Relaxed structures: Cs2YbBrCl3

The Br and Cl atoms of Cs2YbBrCl3 were arranged in different patterns on the sites that they share. All patterns used one cell of 14 atoms with 8 of these sites, and the atoms and the lattice relaxed.

Cs2YbBrCl3 (C2/m), relaxed in HSE06 (VASP):
{"group": "C2/m", "cell": {"a": 7.795, "b": 17.359, "c": 5.375, "beta": 133.57}, "sites": [["Br", "2d", 0, 0.5, 0.5], ["Cl", "2c", 0, 0, 0.5], ["Cl", "4g", 0, 0.1557, 0], ["Cs", "4g", 0, 0.3542, 0], ["Yb", "2a", 0, 0, 0]]}

Cs2YbBrCl3 (C2/m), relaxed in PBEsol (VASP):
{"group": "C2/m", "cell": {"a": 7.648, "b": 17.022, "c": 5.281, "beta": 133.62}, "sites": [["Br", "2d", 0, 0.5, 0.5], ["Cl", "2c", 0, 0, 0.5], ["Cl", "4g", 0, 0.1565, 0], ["Cs", "4g", 0, 0.355, 0], ["Yb", "2a", 0, 0, 0]]}

Cs2YbBrCl3 (C2/m), relaxed in r2SCAN (VASP):
{"group": "C2/m", "cell": {"a": 7.715, "b": 17.309, "c": 5.325, "beta": 133.63}, "sites": [["Br", "2d", 0, 0.5, 0.5], ["Cl", "2c", 0, 0, 0.5], ["Cl", "4g", 0, 0.1554, 0], ["Cs", "4g", 0, 0.3544, 0], ["Yb", "2a", 0, 0, 0]]}

Cs2YbBrCl3 (Cmme), relaxed in PBEsol (VASP):
{"group": "Cmme", "cell": {"a": 7.618, "b": 16.963, "c": 7.709}, "sites": [["Br", "4f", 0.25, 0.25, 0.5], ["Cl", "4e", 0.25, 0.25, 0], ["Cl", "8m", 0, 0.0933, 0.7681], ["Cs", "8m", 0, 0.1061, 0.2386], ["Yb", "4g", 0, 0.25, 0.764]]}

Cs2YbBrCl3 (Cmme), relaxed in r2SCAN (VASP):
{"group": "Cmme", "cell": {"a": 7.696, "b": 17.249, "c": 7.756}, "sites": [["Br", "4f", 0.25, 0.25, 0.5], ["Cl", "4e", 0.25, 0.25, 0], ["Cl", "8m", 0, 0.0943, 0.7653], ["Cs", "8m", 0, 0.1053, 0.2417], ["Yb", "4g", 0, 0.25, 0.7641]]}

Cs2YbBrCl3 (Cmmm), relaxed in PBEsol (VASP):
{"group": "Cmmm", "cell": {"a": 7.463, "b": 17.411, "c": 7.469}, "sites": [["Br", "4i", 0, 0.1621, 0], ["Cl", "4j", 0, 0.3464, 0.5], ["Cl", "8o", 0.2482, 0, 0.2509], ["Cs", "4i", 0, 0.363, 0], ["Cs", "4j", 0, 0.1451, 0.5], ["Yb", "2a", 0, 0, 0], ["Yb", "2c", 0, 0.5, 0.5]]}

Cs2YbBrCl3 (Cmmm), relaxed in r2SCAN (VASP):
{"group": "Cmmm", "cell": {"a": 7.535, "b": 17.681, "c": 7.54}, "sites": [["Br", "4i", 0, 0.1613, 0], ["Cl", "4j", 0, 0.3473, 0.5], ["Cl", "8o", 0.2482, 0, 0.2509], ["Cs", "4i", 0, 0.3624, 0], ["Cs", "4j", 0, 0.1453, 0.5], ["Yb", "2a", 0, 0, 0], ["Yb", "2c", 0, 0.5, 0.5]]}

Cs2YbBrCl3 (Cmcm), relaxed in PBEsol (VASP):
{"group": "Cmcm", "cell": {"a": 7.467, "b": 17.408, "c": 7.463}, "sites": [["Br", "4c", 0, 0.41, 0.75], ["Cl", "4c", 0, 0.0941, 0.75], ["Cl", "8d", 0.25, 0.25, 0], ["Cs", "4c", 0, 0.1059, 0.25], ["Cs", "4c", 0, 0.3882, 0.25], ["Yb", "4c", 0, 0.2461, 0.75]]}

Cs2YbBrCl3 (Cmcm), relaxed in r2SCAN (VASP):
{"group": "Cmcm", "cell": {"a": 7.54, "b": 17.682, "c": 7.534}, "sites": [["Br", "4c", 0, 0.4095, 0.75], ["Cl", "4c", 0, 0.0954, 0.75], ["Cl", "8d", 0.25, 0.25, 0], ["Cs", "4c", 0, 0.1055, 0.25], ["Cs", "4c", 0, 0.3885, 0.25], ["Yb", "4c", 0, 0.2464, 0.75]]}
